Relaxed structures: Mo3S4Se2

One point defect at a time was put into a sheet of Mo3S4Se2: S vacancy (site 2 of 4); Mo vacancy (next to 3 S and 3 Se); S-on-Se antisite (site 2 of 2). The perfect cell has 27 atoms. Its lattice was held, and the atoms relaxed.

A sheet of Mo3S4Se2, relaxed in PBEsol (GPAW):
27
Lattice="7.1994 6.2472 0 -9.005 3.1254 0 0 0 16.4347" pbc="T T F"
Se 0.607 1.737 6.488
Se 0.005 4.861 6.488
Se -0.597 7.985 6.488
S -2.431 2.772 6.676
S -5.383 3.823 6.711
S 3.02 3.822 6.711
S -3.032 5.896 6.676
S 5.371 5.895 6.676
S 2.418 6.946 6.711
Mo -2.984 1.045 8.242
Mo -6.002 2.084 8.225
Mo 2.401 2.083 8.225
Mo -0.62 3.121 8.194
Mo -3.586 4.169 8.242
Mo 1.799 5.207 8.225
Mo -1.222 6.245 8.194
Mo 7.181 6.244 8.194
Mo -4.188 7.294 8.242
S 0.576 1.731 9.723
S -0.026 4.855 9.723
S -0.627 7.979 9.723
S -2.377 2.782 9.776
S -2.979 5.906 9.776
S 5.424 5.905 9.776
Se -5.406 3.819 9.947
Se 2.997 3.817 9.947
Se 2.395 6.942 9.947

A neutral S vacancy (site 2 of 4) in a sheet of Mo3S4Se2, 27-atom cell, relaxed in PBEsol (GPAW):
26
Lattice="7.1994 6.2472 0 -9.005 3.1254 0 0 0 16.4347" pbc="T T F"
Se 0.613 1.738 6.498
Se 0.006 4.883 6.489
Se -0.588 7.965 6.489
S -3.037 5.895 6.645
S -2.458 2.773 6.676
S -5.36 3.806 6.713
S 3.035 3.847 6.713
S 5.346 5.883 6.676
S 2.416 6.946 6.752
Mo -0.638 3.138 8.186
Mo -3.57 4.212 8.213
Mo -6.572 5.214 8.219
Mo -1.267 6.236 8.162
Mo -4.158 7.26 8.213
Mo -1.834 9.346 8.186
Mo -2.984 1.045 8.267
Mo -6.004 2.084 8.253
Mo 1.797 5.206 8.253
S 0.58 1.732 9.699
S -0.091 4.872 9.718
S -0.682 7.94 9.718
S -2.383 2.84 9.772
S 5.44 5.85 9.772
Se 3.059 3.794 9.948
Se -5.358 3.864 9.948
Se 2.394 6.941 9.979

A neutral Mo vacancy (next to 3 S and 3 Se) in a sheet of Mo3S4Se2, 27-atom cell, relaxed in PBEsol (GPAW):
26
Lattice="7.1994 6.2472 0 -9.005 3.1254 0 0 0 16.4347" pbc="T T F"
Se 0.018 4.818 6.515
Se -0.601 8.03 6.515
S -5.313 3.76 6.643
S 3.061 3.907 6.643
S -3.006 5.901 6.598
Se 0.877 1.789 6.734
S -2.344 2.723 6.685
S 5.433 5.973 6.685
S 2.413 6.945 6.731
Mo -3.592 4.148 8.134
Mo 4.804 4.186 8.134
Mo -6.015 2.108 8.231
Mo 1.796 5.179 8.231
Mo -1.226 6.244 8.186
Mo -0.011 0.02 8.281
Mo -2.983 1.045 8.258
Mo -0.605 3.101 8.281
S -3.041 5.894 9.688
S -2.463 2.814 9.781
Se 2.953 3.641 9.814
Se -5.512 3.967 9.814
S -0.031 4.871 9.761
S 5.357 5.843 9.781
S -0.626 7.963 9.761
S 0.409 1.699 9.88
Se 2.386 6.94 9.949

A neutral S-on-Se antisite (site 2 of 2) in a sheet of Mo3S4Se2, 27-atom cell, relaxed in PBEsol (GPAW):
27
Lattice="7.1994 6.2472 0 -9.005 3.1254 0 0 0 16.4347" pbc="T T F"
Se 0.007 4.845 6.481
Se -0.601 8.001 6.481
S 0.605 1.737 6.656
S -2.418 2.769 6.669
S -5.394 3.83 6.704
S 3.012 3.812 6.704
S -3.032 5.896 6.661
S 5.381 5.903 6.669
S 2.418 6.946 6.702
Mo -0.013 0.013 8.196
Mo -2.984 1.045 8.234
Mo -6.003 2.085 8.216
Mo 2.383 2.079 8.228
Mo -0.609 3.107 8.196
Mo -3.585 4.17 8.229
Mo 1.799 5.205 8.216
Mo -1.222 6.245 8.179
Mo -4.187 7.293 8.229
S -0.026 4.858 9.714
S -0.627 7.977 9.714
S 0.576 1.731 9.756
S -2.38 2.783 9.768
S -2.978 5.907 9.761
S 5.422 5.903 9.768
Se -5.403 3.818 9.937
Se 3 3.819 9.937
Se 2.394 6.942 9.937
